Relaxed structures: Ru2Co2CuAl5

One point defect at a time was put into Ru2Co2CuAl5: Ru-on-Al antisite (next to 6 Al, 4 Cu and 4 Ru); Cu-on-Co antisite; Ru vacancy. The perfect cell has 40 atoms. Its lattice was held, and the atoms relaxed.

A neutral Ru-on-Al antisite (next to 6 Al, 4 Cu and 4 Ru) in Ru2Co2CuAl5 (P4/mmm), 40-atom cell, relaxed in r2SCAN:
{"group": "I4mm", "cell": {"a": 5.918, "c": 28.483}, "sites": [["Al", "2a", 0, 0, 0.1537], ["Al", "2a", 0, 0, 0.2504], ["Al", "2a", 0, 0, 0.3477], ["Al", "2a", 0, 0, 0.4455], ["Al", "2a", 0, 0, 0.5552], ["Al", "2a", 0, 0, 0.6537], ["Al", "2a", 0, 0, 0.7505], ["Al", "2a", 0, 0, 0.8477], ["Al", "2a", 0, 0, 0.9516], ["Al", "4b", 0, 0.5, 0.0517], ["Al", "4b", 0, 0.5, 0.1531], ["Al", "4b", 0, 0.5, 0.2503], ["Al", "4b", 0, 0.5, 0.3474], ["Al", "4b", 0, 0.5, 0.4468], ["Co", "8c", 0.2494, 0.2494, 0.7025], ["Co", "8c", 0.25, 0.25, 0.2977], ["Cu", "8c", 0.2346, 0.2346, 0.4994], ["Ru", "2a", 0, 0, 0.0456], ["Ru", "8c", 0.247, 0.247, 0.1016], ["Ru", "8c", 0.2486, 0.2486, 0.8987]]}

A neutral Ru-on-Al antisite (next to 6 Al, 4 Cu and 4 Ru) in Ru2Co2CuAl5 (P4/mmm), 40-atom cell, relaxed in PBEsol:
{"group": "I4mm", "cell": {"a": 5.911, "c": 28.43}, "sites": [["Al", "2a", 0, 0, 0.1538], ["Al", "2a", 0, 0, 0.2503], ["Al", "2a", 0, 0, 0.3474], ["Al", "2a", 0, 0, 0.4456], ["Al", "2a", 0, 0, 0.555], ["Al", "2a", 0, 0, 0.6539], ["Al", "2a", 0, 0, 0.7504], ["Al", "2a", 0, 0, 0.8473], ["Al", "2a", 0, 0, 0.9521], ["Al", "4b", 0, 0.5, 0.0515], ["Al", "4b", 0, 0.5, 0.1533], ["Al", "4b", 0, 0.5, 0.2502], ["Al", "4b", 0, 0.5, 0.3471], ["Al", "4b", 0, 0.5, 0.4469], ["Co", "8c", 0.2495, 0.2495, 0.7025], ["Co", "8c", 0.2499, 0.2499, 0.2977], ["Cu", "8c", 0.2349, 0.2349, 0.4995], ["Ru", "2a", 0, 0, 0.046], ["Ru", "8c", 0.2471, 0.2471, 0.1016], ["Ru", "8c", 0.2483, 0.2483, 0.8987]]}
